Relaxed structures: KNaH2

The outermost plane of K on both faces of a (110) film of KNaH2 was replaced by Rb, Ag or Tl. The film has 16 atoms in its cell. They relaxed, at the in-plane lattice that an earlier step gave it.

A (110) film of KNaH2, about 10 Å thick ({100} on the underlying cubic axes), relaxed in LDA (Quantum ESPRESSO):
16
Lattice="5.1312 0 0 0 5.1387 0 0 0 20.7079" pbc="T T F"
K 0 0 6.307
H 0 2.569 6.424
H 2.566 0 6.793
Na 2.566 2.569 6.821
H 0 0 9
Na 2.566 0 9.095
K 0 2.569 9.086
H 2.566 2.569 9.157
K 0 0 11.622
H 2.566 0 11.551
Na 2.566 2.569 11.613
H 0 2.569 11.708
Na 2.566 0 13.887
H 2.566 2.569 13.915
H 0 0 14.284
K 0 2.569 14.401

A (110) film of KNaH2, about 10 Å thick ({100} on the underlying cubic axes), with Rb for the outermost K, relaxed in LDA (Quantum ESPRESSO):
16
Lattice="5.1312 0 0 0 5.1387 0 0 0 21.1064" pbc="T T F"
Rb 0 0 6.213
H 0 2.569 6.643
H 2.566 0 6.992
Na 2.566 2.569 7.106
H 0 0 9.171
Na 2.566 0 9.286
K 0 2.569 9.293
H 2.566 2.569 9.38
H 2.566 0 11.726
K 0 0 11.813
Na 2.566 2.569 11.82
H 0 2.569 11.935
Na 2.566 0 14.001
H 2.566 2.569 14.114
H 0 0 14.464
Rb 0 2.569 14.893

A (110) film of KNaH2, about 10 Å thick ({100} on the underlying cubic axes), with Ag for the outermost K, relaxed in LDA (Quantum ESPRESSO):
16
Lattice="5.1312 0 0 0 5.1387 0 0 0 21.1064" pbc="T T F"
H 0 2.569 6.834
Na 2.566 2.569 6.828
H 2.566 0 7.004
Ag 0 0 7.317
H 0 0 9.07
Na 2.566 0 9.225
K 0 2.569 9.347
H 2.566 2.569 9.492
H 2.566 0 11.614
K 0 0 11.759
Na 2.566 2.569 11.882
H 0 2.569 12.036
Ag 0 2.569 13.789
H 2.566 2.569 14.103
H 0 0 14.272
Na 2.566 0 14.278

A (110) film of KNaH2, about 10 Å thick ({100} on the underlying cubic axes), with Tl for the outermost K, relaxed in LDA (Quantum ESPRESSO):
16
Lattice="5.1312 0 0 0 5.1387 0 0 0 21.1064" pbc="T T F"
Tl 0 0 6.7
H 0 2.569 6.882
Na 2.566 2.569 6.928
H 2.566 0 7.111
H 0 0 8.958
Na 2.566 0 9.285
K 0 2.569 9.348
H 2.566 2.569 9.499
H 2.566 0 11.608
K 0 0 11.759
Na 2.566 2.569 11.821
H 0 2.569 12.148
H 2.566 2.569 13.996
H 0 0 14.224
Na 2.566 0 14.178
Tl 0 2.569 14.407
